Computed properties of TaW2Mo2 (Cm)

The starting structure is that of W (Fm-3m), with 1/5 of the W replaced by Ta and 2/5 of the W replaced by Mo in one ordered arrangement.

The geometry is from PBEsol (VASP, 450 eV cutoff) under symmetry constraints. Values from the machine-learned potential PET-MAD-S 1.6 follow a separate relaxation.

Computing times, on virtual CPUs of a shared server
Method | k-points | One run
PBEsol (VASP) | 13×13×13 | 4 min on 6 CPUs
MS2 (VASP) | 13×13×13 | 6.3 min on 4 CPUs
PET-MAD-S 1.6 | n/a | under 1 s on 1 CPU
One run is the wall time to compute the 5-atom cell from scratch, at fixed geometry with those k-points, plus any analysis of its bands, orbitals and charges, which differs between methods.

The density of states is a broadened average over interpolated bands, and can be 20% or more from the value at the Fermi level itself. The k-mesh alone can make changes of about 3% in the density of states, so its trend here is hardly resolved.

The crystal is monoclinic (Cm). Its primitive cell in extended XYZ format, in Å:
5
Lattice="-3.1651 0 0 1.5826 0.0004 -5.0108 1.5826 -5.0084 -0.0001" pbc="T T T"
Mo -1.583 -1.015 -2.022
Mo 0 -2.986 -1.009
Ta 1.583 -5.001 -0.011
W 0 -2.021 -3.995
W 1.583 -4.001 -2.985

Property | PBEsol | PET-MAD-S 1.6
Formation energy (eV/atom) | −0.094 | −0.076
Volume per atom (Å³) | 15.89 | 16.21
Bulk modulus (GPa) | n/a | 203
Density of states at E_F (states/eV per atom) | 0.42 | n/a

It has no band gap in PBEsol, and the states at the Fermi level are mainly Mo d and W d. The force field EAM disagrees on the bulk modulus, giving 263 GPa.

At 0 K, PET-MAD-S 1.6 finds no imaginary vibration in a supercell of 80 atoms.